Crystal record: FeCo3B4 (Pm)

This crystal was derived from FeNi3B4 (Pm; itself made from NiB by substitution) by replacing Ni by Co.

Method
PBEsol: plane-wave DFT, gave the structure
PET-OMat-S: machine-learned potential, relaxed for itself

Computing times, on virtual CPUs of a shared Intel Xeon (Granite Rapids) server
Method | k-points | One run
PBEsol | 11×13×8 | 2.3 min on 6 CPUs
PET-OMat-S | n/a | under 1 s on 1 CPU
One run is the wall time to compute the 8-atom cell from scratch, at fixed geometry with those k-points, plus any analysis of its bands, orbitals and charges, which differs between methods.

The density of states is a broadened average over interpolated bands, and can be 20% or more from the value at the Fermi level itself. Bulk FeCo3B4 was computed with parallel spins. At its relaxed geometry under PBEsol, the lower of two antiparallel starts ends about 20 meV per magnetic atom higher, and no other order was tried.

Structure
The crystal is monoclinic (Pm). Its primitive cell in POSCAR format:
FeCo3B4
1.0
0 -1.243 3.6555
3.0347 0 0
0 5.5082 -0.0877
B Fe Co
4 1 3
Direct
0.6417 0.5 0.7871
0.861 0 0.7132
0.1391 0.5 0.2865
0.3616 0 0.2124
0.7914 0 0.0693
0.2089 0.5 0.9313
0.2906 0 0.5699
0.7058 0.5 0.4304

Stability
At 0 K, PET-OMat-S finds no imaginary vibration in a supercell of 32 atoms.

Properties
Formation energy (eV/atom): PBEsol gives −0.453, PET-OMat-S gives −0.360
Spin moment per atom (μB): PBEsol gives 0.08
Volume per atom (Å³): PBEsol gives 7.60, PET-OMat-S gives 7.83
Bulk modulus (GPa): PET-OMat-S gives 286
Density of states at E_F (states/eV per atom): PBEsol gives 0.39

It has no band gap in PBEsol, and the states at the Fermi level are mainly Co d and Fe d.